Relaxed structures: Ti3CoNi4Si4

In Ti3CoNi4Si4, every Ti atom was replaced by V, Zr or Nb. Each began in the structure of Ti3CoNi4Si4, and the atoms and the lattice relaxed within its symmetry.

Ti3CoNi4Si4 (Pm), relaxed in r2SCAN:
{"group": "Pm", "cell": {"a": 5.928, "b": 3.612, "c": 6.98, "beta": 92.52}, "sites": [["Co", "1a", 0.4594, 0, 0.3571], ["Ni", "1a", 0.3586, 0, 0.9384], ["Ni", "1a", 0.8418, 0, 0.5517], ["Ni", "1b", 0.1313, 0.5, 0.4415], ["Ni", "1b", 0.6588, 0.5, 0.0433], ["Si", "1a", 0.2242, 0, 0.6156], ["Si", "1a", 0.7381, 0, 0.8687], ["Si", "1b", 0.303, 0.5, 0.1464], ["Si", "1b", 0.7348, 0.5, 0.3567], ["Ti", "1a", 0.9873, 0, 0.1841], ["Ti", "1b", 0.039, 0.5, 0.8281], ["Ti", "1b", 0.5237, 0.5, 0.6682]]}

Zr3CoNi4Si4 (Pm), relaxed in r2SCAN:
{"group": "Pm", "cell": {"a": 6.197, "b": 3.746, "c": 7.182, "beta": 92.89}, "sites": [["Co", "1a", 0.4706, 0, 0.3512], ["Ni", "1a", 0.3643, 0, 0.9427], ["Ni", "1a", 0.8388, 0, 0.5538], ["Ni", "1b", 0.1226, 0.5, 0.444], ["Ni", "1b", 0.6567, 0.5, 0.0451], ["Si", "1a", 0.2157, 0, 0.5955], ["Si", "1a", 0.7307, 0, 0.8765], ["Si", "1b", 0.3176, 0.5, 0.1514], ["Si", "1b", 0.7337, 0.5, 0.3557], ["Zr", "1a", 0.9923, 0, 0.1922], ["Zr", "1b", 0.0382, 0.5, 0.8262], ["Zr", "1b", 0.5188, 0.5, 0.6657]]}

Nb3CoNi4Si4 (Pm), relaxed in r2SCAN:
{"group": "Pm", "cell": {"a": 6.029, "b": 3.631, "c": 7.027, "beta": 91.89}, "sites": [["Co", "1a", 0.4738, 0, 0.3394], ["Nb", "1a", 0.9872, 0, 0.1798], ["Nb", "1b", 0.0342, 0.5, 0.8286], ["Nb", "1b", 0.5202, 0.5, 0.6722], ["Ni", "1a", 0.3568, 0, 0.9412], ["Ni", "1a", 0.8452, 0, 0.5543], ["Ni", "1b", 0.1302, 0.5, 0.4373], ["Ni", "1b", 0.6546, 0.5, 0.0553], ["Si", "1a", 0.2259, 0, 0.6076], ["Si", "1a", 0.7288, 0, 0.871], ["Si", "1b", 0.302, 0.5, 0.146], ["Si", "1b", 0.7409, 0.5, 0.3673]]}

Zr3CoNi4Si4 (Pm), held on the lattice of Ti3CoNi4Si4, relaxed in PBEsol:
{"group": "Pm", "cell": {"a": 5.906, "b": 3.602, "c": 6.948, "beta": 92.38}, "sites": [["Co", "1a", 0.4708, 0, 0.3444], ["Ni", "1a", 0.3625, 0, 0.9451], ["Ni", "1a", 0.839, 0, 0.5539], ["Ni", "1b", 0.1254, 0.5, 0.4414], ["Ni", "1b", 0.6562, 0.5, 0.0459], ["Si", "1a", 0.2193, 0, 0.5993], ["Si", "1a", 0.7318, 0, 0.8739], ["Si", "1b", 0.3138, 0.5, 0.1542], ["Si", "1b", 0.7328, 0.5, 0.3569], ["Zr", "1a", 0.9875, 0, 0.1892], ["Zr", "1b", 0.0402, 0.5, 0.8284], ["Zr", "1b", 0.5208, 0.5, 0.6673]]}

Zr3CoNi4Si4 (Pm), held on the lattice of Ti3CoNi4Si4, relaxed in r2SCAN:
{"group": "Pm", "cell": {"a": 5.93, "b": 3.61, "c": 6.978, "beta": 92.49}, "sites": [["Co", "1a", 0.4668, 0, 0.3494], ["Ni", "1a", 0.364, 0, 0.9446], ["Ni", "1a", 0.8384, 0, 0.5529], ["Ni", "1b", 0.1252, 0.5, 0.4418], ["Ni", "1b", 0.6578, 0.5, 0.0442], ["Si", "1a", 0.217, 0, 0.5992], ["Si", "1a", 0.7325, 0, 0.8738], ["Si", "1b", 0.3173, 0.5, 0.1545], ["Si", "1b", 0.7298, 0.5, 0.3541], ["Zr", "1a", 0.9889, 0, 0.1899], ["Zr", "1b", 0.0415, 0.5, 0.829], ["Zr", "1b", 0.5209, 0.5, 0.6666]]}
